Trigonal Ga5BN3P3 from first principles

Ga5BN3P3 was derived from Ga5AlN3P3 (P3m1; itself made from GaN by substitution) by replacing Al by B.

How was it computed?
Structure relaxed by PBE in the program VASP. Relaxed separately: the machine-learned potential SevenNet-0.

Computing times, on virtual CPUs of a shared server
Method | k-points | One run
PBE (VASP) | 11×11×2 | 5.1 min on 1 CPU
SevenNet-0 | n/a | under 1 s on 1 CPU
One run is the wall time to compute the 12-atom cell from scratch, at fixed geometry with those k-points, plus any analysis of its bands, orbitals and charges, which differs between methods.

A machine-learned potential finds that this structure, once disturbed, distorts and gains at least 247 meV per atom. The formation energy's elemental references include orthorhombic P.

Where are the atoms?
The crystal is trigonal (P3m1). Its primitive cell in fractional coordinates:
a, b, c = 3.531, 3.531, 16.973 Å; α, β, γ = 90°, 90°, 120°
N 0.6667 0.3333 0.904
N 0.3333 0.6667 0.3661
N 0.3333 0.6667 0.0171
B 0.6667 0.3333 0.9892
P 0.3333 0.6667 0.7369
P 0.6667 0.3333 0.5412
P 0.6667 0.3333 0.1924
Ga 0.3333 0.6667 0.8775
Ga 0.6667 0.3333 0.6791
Ga 0.3333 0.6667 0.482
Ga 0.6667 0.3333 0.3319
Ga 0.3333 0.6667 0.1326

What is known of its stability?
At 0 K, SevenNet-0 finds it unstable, with imaginary vibration at the zone centre (down to 388i cm⁻¹).

What does the calculation predict?
Formation energy (eV/atom): PBE gives −0.008, SevenNet-0 gives −0.079
Volume per atom (Å³): PBE gives 15.27, SevenNet-0 gives 15.81

It has no band gap in PBE.